Relaxed structures: HfZr3Si4

In HfZr3Si4, a fraction x of the Hf atoms was replaced by Ta. Every composition used one cell of 16 atoms with 2 of these sites, and the atoms and the lattice relaxed.

HfZr3Si4 (Pm), relaxed in PBE (SIESTA):
{"group": "Pm", "cell": {"a": 7.004, "b": 3.799, "c": 10.628, "beta": 90.0}, "sites": [["Hf", "1a", 0.1756, 0, 0.0621], ["Hf", "1b", 0.3238, 0.5, 0.8131], ["Si", "1a", 0.0437, 0, 0.3187], ["Si", "1a", 0.0449, 0, 0.8207], ["Si", "1a", 0.5411, 0, 0.9297], ["Si", "1a", 0.5435, 0, 0.431], ["Si", "1b", 0.4544, 0.5, 0.0688], ["Si", "1b", 0.4569, 0.5, 0.5705], ["Si", "1b", 0.9575, 0.5, 0.1795], ["Si", "1b", 0.9579, 0.5, 0.6811], ["Zr", "1a", 0.1762, 0, 0.5633], ["Zr", "1a", 0.6749, 0, 0.1866], ["Zr", "1a", 0.6761, 0, 0.688], ["Zr", "1b", 0.3245, 0.5, 0.3123], ["Zr", "1b", 0.824, 0.5, 0.9375], ["Zr", "1b", 0.825, 0.5, 0.4372]]}

HfTaZr6Si8 (Pm), relaxed in PBE (SIESTA):
{"group": "Pm", "cell": {"a": 6.95, "b": 3.793, "c": 10.568, "beta": 90.24}, "sites": [["Hf", "1b", 0.3215, 0.5, 0.1857], ["Si", "1a", 0.0449, 0, 0.1762], ["Si", "1a", 0.0471, 0, 0.6842], ["Si", "1a", 0.5367, 0, 0.0688], ["Si", "1a", 0.546, 0, 0.569], ["Si", "1b", 0.4467, 0.5, 0.9312], ["Si", "1b", 0.4579, 0.5, 0.4296], ["Si", "1b", 0.9574, 0.5, 0.3176], ["Si", "1b", 0.9626, 0.5, 0.8226], ["Ta", "1a", 0.1754, 0, 0.9389], ["Zr", "1a", 0.1767, 0, 0.4366], ["Zr", "1a", 0.6752, 0, 0.815], ["Zr", "1a", 0.6754, 0, 0.3105], ["Zr", "1b", 0.3257, 0.5, 0.6882], ["Zr", "1b", 0.8221, 0.5, 0.0611], ["Zr", "1b", 0.8287, 0.5, 0.5646]]}

TaZr3Si4 (Pm), relaxed in PBE (SIESTA):
{"group": "Pm", "cell": {"a": 6.901, "b": 3.787, "c": 10.506, "beta": 90.01}, "sites": [["Si", "1a", 0.0458, 0, 0.3153], ["Si", "1a", 0.0522, 0, 0.8238], ["Si", "1a", 0.5317, 0, 0.9292], ["Si", "1a", 0.5463, 0, 0.4321], ["Si", "1b", 0.4437, 0.5, 0.0655], ["Si", "1b", 0.4577, 0.5, 0.5737], ["Si", "1b", 0.9601, 0.5, 0.1774], ["Si", "1b", 0.9622, 0.5, 0.6839], ["Ta", "1a", 0.1742, 0, 0.0608], ["Ta", "1b", 0.3224, 0.5, 0.8133], ["Zr", "1a", 0.1788, 0, 0.5644], ["Zr", "1a", 0.6716, 0, 0.1833], ["Zr", "1a", 0.6773, 0, 0.6909], ["Zr", "1b", 0.3256, 0.5, 0.3119], ["Zr", "1b", 0.8214, 0.5, 0.9374], ["Zr", "1b", 0.8291, 0.5, 0.437]]}
